Crystal record: Al3Ga2AsSb4 (Cm)

This crystal was derived from Ga5AsSb4 (Cm; itself made from GaSb by substitution) by replacing 60% of the Ga by Al in an ordered pattern.

r2SCAN: meta-GGA DFT (VASP), gave the structure
PBEsol: plane-wave DFT (VASP), relaxed for itself
PET-OMAD-S: machine-learned potential, relaxed for itself
LAK: meta-GGA DFT (VASP), relaxed for itself

Computing times, on virtual CPUs of a shared server
Method | k-points | One run
r2SCAN (VASP) | 6×6×6 | not given
r2SCAN (GPAW) | 6×6×6 | 30 min on 8 CPUs
PBEsol (VASP) | 6×6×6 | not given
LAK (VASP) | 6×6×6 | not given
PET-OMAD-S | n/a | under 1 s on 1 CPU
One run is the wall time to compute the 10-atom cell from scratch, at fixed geometry with those k-points, plus any analysis of its bands, orbitals and charges, which differs between methods.

data_Al3Ga2AsSb4
_symmetry_space_group_name_H-M 'Cm'
_symmetry_Int_Tables_number 8
_cell_length_a 14.221
_cell_length_b 4.3
_cell_length_c 10.503
_cell_angle_alpha 90
_cell_angle_beta 119.59
_cell_angle_gamma 90
loop_
_atom_site_label
_atom_site_fract_x
_atom_site_fract_y
_atom_site_fract_z
Ga1 0.9975 0 0.9957
Al1 0.1967 0 0.802
Ga2 0.392 0 0.5859
Al2 0.6119 0 0.4004
Al3 0.8025 0 0.217
As1 0.8016 0 0.4518
Sb1 0.3967 0 0.842
Sb2 0.5966 0 0.6446
Sb3 0.0027 0 0.2515
Sb4 0.2019 0 0.059

At 0 K, PET-OMAD-S finds no imaginary vibration in a supercell of 80 atoms. Its r2SCAN energy of mixing from Ga5AsSb4 and Al5AsSb4 in the Cm structure is +7 meV/atom.

Property | r2SCAN | PBEsol | PET-OMAD-S | LAK
Band gap (eV) | 0.90 | 0.53 | n/a | 0.94
Formation energy (eV/atom) | −0.287 | −0.149 | −0.156 | −0.298
Volume per atom (Å³) | 27.92 | 27.73 | 27.60 | 29.26
Bulk modulus (GPa) | n/a | n/a | 52 | n/a
Harmonic-mean electron mass (m_e) | 0.178 | 0.052 | n/a | n/a
Harmonic-mean hole mass (m_e) | 0.15 | 0.11 | n/a | n/a

In r2SCAN the valence edge is mainly Sb p.